Relaxed structures: NiS

A uniaxial stress strained NiS along [1-100]. Positive strain is tensile. The atoms and the rest of the lattice relaxed, so that the only stress is the imposed one.

NiS (P63/mmc), -1% uniaxial strain along [1-100], relaxed in PBEsol (VASP):
{"group": "Cmcm", "cell": {"a": 3.429, "b": 5.84, "c": 5.086}, "sites": [["Ni", "4a", 0, 0, 0], ["S", "4c", 0, 0.3336, 0.25]]}

NiS (P63/mmc), -1% uniaxial strain along [1-100], relaxed in LDA (SIESTA):
{"group": "Cmcm", "cell": {"a": 3.401, "b": 5.795, "c": 5.066}, "sites": [["Ni", "4a", 0, 0, 0], ["S", "4c", 0, 0.334, 0.25]]}

NiS (P63/mmc), +1% uniaxial strain along [1-100], relaxed in PBEsol (VASP):
{"group": "Cmcm", "cell": {"a": 3.383, "b": 5.958, "c": 5.07}, "sites": [["Ni", "4a", 0, 0, 0], ["S", "4c", 0, 0.3332, 0.75]]}

NiS (P63/mmc), +1% uniaxial strain along [1-100], relaxed in LDA (SIESTA):
{"group": "Cmcm", "cell": {"a": 3.36, "b": 5.912, "c": 5.045}, "sites": [["Ni", "4a", 0, 0, 0], ["S", "4c", 0, 0.3328, 0.75]]}

NiS (P63/mmc), +2% uniaxial strain along [1-100], relaxed in PBEsol (VASP):
{"group": "Cmcm", "cell": {"a": 3.361, "b": 6.017, "c": 5.063}, "sites": [["Ni", "4a", 0, 0, 0], ["S", "4c", 0, 0.3333, 0.75]]}

NiS (P63/mmc), +2% uniaxial strain along [1-100], relaxed in r2SCAN (VASP):
{"group": "Cmcm", "cell": {"a": 3.365, "b": 6.029, "c": 5.201}, "sites": [["Ni", "4a", 0, 0, 0], ["S", "4c", 0, 0.3345, 0.75]]}

NiS (P63/mmc), +2% uniaxial strain along [1-100], relaxed in LDA (SIESTA):
{"group": "Cmcm", "cell": {"a": 3.339, "b": 5.971, "c": 5.036}, "sites": [["Ni", "4a", 0, 0, 0], ["S", "4c", 0, 0.3324, 0.75]]}

NiS (P63/mmc), +2% uniaxial strain along [1-100], other dimensions held, relaxed in PBEsol (VASP):
{"group": "Cmcm", "cell": {"a": 3.406, "b": 6.017, "c": 5.078}, "sites": [["Ni", "4a", 0, 0, 0], ["S", "4c", 0, 0.3335, 0.75]]}

NiS (P63/mmc), +2% uniaxial strain along [1-100], other dimensions held, relaxed in LDA (SIESTA):
{"group": "Cmcm", "cell": {"a": 3.38, "b": 5.971, "c": 5.056}, "sites": [["Ni", "4a", 0, 0, 0], ["S", "4c", 0, 0.3329, 0.75]]}
